Trigonal IrAu2CdZn4 from first principles

This crystal was modelled from NiAu2CdZn4 (R-3m; itself made from AuCuZn2 by substitution) by replacing Ni by Ir.

Structure relaxed by PBEsol in the program VASP. Relaxed separately: the machine-learned potential MACE-MPA-0.

Computing times, on virtual CPUs of a shared server
Method | k-points | One run
PBEsol (VASP) | 10×10×10 | 2.2 min on 8 CPUs
MACE-MPA-0 | n/a | under 1 s on 1 CPU
One run is the wall time to compute the 8-atom cell from scratch, at fixed geometry with those k-points, plus any analysis of its bands, orbitals and charges, which differs between methods.

A machine-learned potential finds that this structure, once disturbed, distorts and gains at least 22 meV per atom. The density of states is a broadened average over interpolated bands, and can be 20% or more from the value at the Fermi level itself.

{"space_group": "R-3m (No. 166, hexagonal axes)", "abc_angstrom": [4.396, 4.396, 21.805], "angles": [90, 90, 120], "sites": [["Ir", "3b", 0, 0, 0.5], ["Zn", "6c", 0, 0, 0.3813], ["Zn", "6c", 0, 0, 0.1329], ["Cd", "3a", 0, 0, 0], ["Au", "6c", 0, 0, 0.2532]]}

Method | Formation energy (eV/atom) | Volume per atom (Å³) | Density of states at E_F (states/eV per atom)
PBEsol | −0.122 | 15.21 | 0.23
MACE-MPA-0 | −0.116 | 15.97 | n/a

It has no band gap in PBEsol.

At 0 K, MACE-MPA-0 finds almost no stiffness against one strain.